Relaxed structures: HfZrPtTe6

In HfZrPtTe6, every Pt atom was replaced by V, Mo or Sn. Each began in the structure of HfZrPtTe6, and the atoms and the lattice relaxed within its symmetry.

HfZrPtTe6 (P3m1), relaxed in rev-vdW-DF2 (VASP):
{"group": "P3m1", "cell": {"a": 3.977, "c": 18.737}, "sites": [["Hf", "1a", 0, 0, 0.3425], ["Pt", "1a", 0, 0, 0.6677], ["Te", "1b", "1/3", "2/3", 0.0851], ["Te", "1b", "1/3", "2/3", 0.4367], ["Te", "1b", "1/3", "2/3", 0.7427], ["Te", "1c", "2/3", "1/3", 0.249], ["Te", "1c", "2/3", "1/3", 0.5926], ["Te", "1c", "2/3", "1/3", 0.8939], ["Zr", "1a", 0, 0, 0.99]]}

HfZrMoTe6 (P3m1), unstable to distortion according to a learned potential, relaxed in rev-vdW-DF2 (VASP):
{"group": "P3m1", "cell": {"a": 3.802, "c": 19.922}, "sites": [["Hf", "1a", 0, 0, 0.3371], ["Mo", "1a", 0, 0, 0.6669], ["Te", "1b", "1/3", "2/3", 0.09], ["Te", "1b", "1/3", "2/3", 0.4294], ["Te", "1b", "1/3", "2/3", 0.7523], ["Te", "1c", "2/3", "1/3", 0.2449], ["Te", "1c", "2/3", "1/3", 0.5816], ["Te", "1c", "2/3", "1/3", 0.9019], ["Zr", "1a", 0, 0, 0.996]]}

HfZrSnTe6 (P3m1), relaxed in rev-vdW-DF2 (VASP):
{"group": "P3m1", "cell": {"a": 4.0, "c": 20.044}, "sites": [["Hf", "1a", 0, 0, 0.3312], ["Sn", "1a", 0, 0, 0.6673], ["Te", "1b", "1/3", "2/3", 0.0902], ["Te", "1b", "1/3", "2/3", 0.4184], ["Te", "1b", "1/3", "2/3", 0.7588], ["Te", "1c", "2/3", "1/3", 0.244], ["Te", "1c", "2/3", "1/3", 0.5758], ["Te", "1c", "2/3", "1/3", 0.9127], ["Zr", "1a", 0, 0, 0.0014]]}
